Cubic YMg3Pt4Sb4 from first principles

This crystal was built from MgPtSb (F-43m) by replacing 25% of the Mg by Y in an ordered pattern.

Structure relaxed by r2SCAN in the program VASP. Relaxed separately: PBEsol (VASP).

Computing times, on virtual CPUs of a shared Intel Xeon server
Method | k-points | One run
r2SCAN (VASP) | 5×5×5 | 3.4 min on 1 CPU
PBEsol (VASP) | 5×5×5 | 78 s on 1 CPU
TPSS (VASP) | 5×5×5 | 3.8 min on 1 CPU
HSE06 (VASP) | 6×6×6 | 15 min on 16 CPUs
One run is the wall time to compute the 12-atom cell from scratch, at fixed geometry with those k-points, plus any analysis of its bands, orbitals and charges, which differs between methods. HSE06 (VASP) takes its exact exchange from every second k-point along each axis.

The thermal expansion is from quasi-harmonic theory to first order, for the perfect crystal. Against 74 measured crystals, r2SCAN's mean coefficient was typically 10% off, and one time in ten 30% or more. PBEsol's was no worse, at 9% and 21%. The phonons were computed in supercells, with k-meshes of their own and a smearing of 0.3 eV. The learned potential's expansion is only a rough guide: typically 10% off PBEsol's, and at times a third or more. A metal's electrons add a small part, which the learned potential leaves out. The heat capacity is that of harmonic phonons and any free electrons at the static lattice, with the work of expansion. Against 65 measured crystals, the heat capacity in r2SCAN or PBEsol was typically 1.5% off, and one time in ten 5% or more.

The crystal is cubic (P-43m). Its primitive cell in extended XYZ format, in Å:
12
Lattice="0 6.3778 0 0 0 6.3778 6.3778 0 0" pbc="T T T"
Y 0 0 0
Mg 3.189 0 3.189
Mg 3.189 3.189 0
Mg 0 3.189 3.189
Sb 3.189 3.189 3.189
Sb 0 3.189 0
Sb 0 0 3.189
Sb 3.189 0 0
Pt 4.751 4.751 4.751
Pt 1.627 4.751 1.627
Pt 1.627 1.627 4.751
Pt 4.751 1.627 1.627

At 0 K, r2SCAN finds no imaginary vibration at the zone centre.

Property | Method and value
Formation energy (eV/atom) | r2SCAN gives −0.915, PBEsol gives −0.816
Volume per atom (Å³) | r2SCAN gives 21.62, PBEsol gives 21.36
Mean linear thermal expansion coefficient at 300 K (10⁻⁶/K) | r2SCAN gives 11.4, PBEsol gives 11.1
Heat capacity at constant pressure at 300 K (J/(K·mol of atoms)) | r2SCAN gives 24.5, PBEsol gives 24.5

It has no band gap in r2SCAN, and the states at the Fermi level are mainly Pt d and Sb p. It has none in HSE06 either.